Relaxed structures: Cu3Al

Films of Cu3Al with (100) faces were cut to different thicknesses. Each has the bulk's composition, and bare surfaces. Indices refer to the conventional cell of the ordered crystal (Pmmn). On the hexagonal axes of the simpler crystal in which Al and Cu aren't told apart, (100) is of the type {0001}. The in-plane lattice was held at the bulk's, and all atoms relaxed.

The (100) surface of Cu3Al (Pmmn), 4.2 Å film, relaxed in r2SCAN (VASP):
8
Lattice="5.1089 0 0 0 4.5027 0 0 0 15.0859" pbc="T T F"
Cu 0 1.515 6.48
Al 2.554 1.513 6.463
Cu 1.272 3.766 6.498
Cu 3.837 3.766 6.498
Cu 1.282 0.737 8.587
Cu 3.827 0.737 8.587
Al 0 2.99 8.623
Cu 2.554 2.987 8.606

The (100) surface of Cu3Al (Pmmn), 4.2 Å film, relaxed in PBEsol (VASP):
8
Lattice="5.1004 0 0 0 4.4949 0 0 0 15.0859" pbc="T T F"
Cu 0 1.509 6.479
Al 2.55 1.512 6.452
Cu 1.267 3.758 6.503
Cu 3.833 3.758 6.503
Cu 1.283 0.737 8.583
Cu 3.818 0.737 8.583
Al 0 2.983 8.634
Cu 2.55 2.986 8.607

The (100) surface of Cu3Al (Pmmn), 6.3 Å film, relaxed in r2SCAN (VASP):
12
Lattice="5.1089 0 0 0 4.5027 0 0 0 17.1717" pbc="T T F"
Al 2.554 1.523 6.408
Cu 0 1.521 6.491
Cu 1.271 3.771 6.499
Cu 3.838 3.771 6.499
Cu 1.293 0.731 8.586
Cu 3.816 0.731 8.586
Al 0 2.988 8.586
Cu 2.554 2.967 8.586
Cu 0 1.521 10.681
Cu 1.271 3.771 10.673
Cu 3.838 3.771 10.673
Al 2.554 1.523 10.764

The (100) surface of Cu3Al (Pmmn), 6.3 Å film, relaxed in PBEsol (VASP):
12
Lattice="5.1004 0 0 0 4.4949 0 0 0 17.1717" pbc="T T F"
Al 2.55 1.52 6.409
Cu 0 1.515 6.493
Cu 1.267 3.764 6.502
Cu 3.834 3.764 6.502
Cu 1.29 0.73 8.586
Cu 3.811 0.73 8.586
Al 0 2.98 8.586
Cu 2.55 2.971 8.586
Cu 0 1.515 10.679
Cu 1.267 3.764 10.669
Cu 3.834 3.764 10.669
Al 2.55 1.52 10.762

The (100) surface of Cu3Al (Pmmn), 8.3 Å film, relaxed in r2SCAN (VASP):
16
Lattice="5.1089 0 0 0 4.5027 0 0 0 19.2576" pbc="T T F"
Al 2.554 1.557 6.417
Cu 0 1.542 6.505
Cu 1.287 3.796 6.51
Cu 3.822 3.796 6.51
Cu 1.292 0.737 8.581
Cu 3.817 0.737 8.581
Al 0 2.999 8.564
Cu 2.554 2.982 8.623
Cu 0 1.52 10.634
Al 2.554 1.504 10.693
Cu 1.263 3.766 10.677
Cu 3.846 3.766 10.677
Cu 1.268 0.706 12.747
Cu 3.841 0.706 12.747
Al 0 2.946 12.841
Cu 2.554 2.96 12.753

The (100) surface of Cu3Al (Pmmn), 8.3 Å film, relaxed in PBEsol (VASP):
16
Lattice="5.1004 0 0 0 4.4949 0 0 0 19.2576" pbc="T T F"
Al 2.55 1.555 6.422
Cu 0 1.541 6.51
Cu 1.279 3.793 6.514
Cu 3.821 3.793 6.514
Cu 1.288 0.737 8.586
Cu 3.812 0.737 8.586
Al 0 2.991 8.571
Cu 2.55 2.985 8.616
Cu 0 1.51 10.642
Al 2.55 1.504 10.687
Cu 1.262 3.758 10.672
Cu 3.838 3.758 10.672
Cu 1.271 0.702 12.744
Cu 3.83 0.702 12.744
Cu 2.55 2.954 12.748
Al 0 2.94 12.836
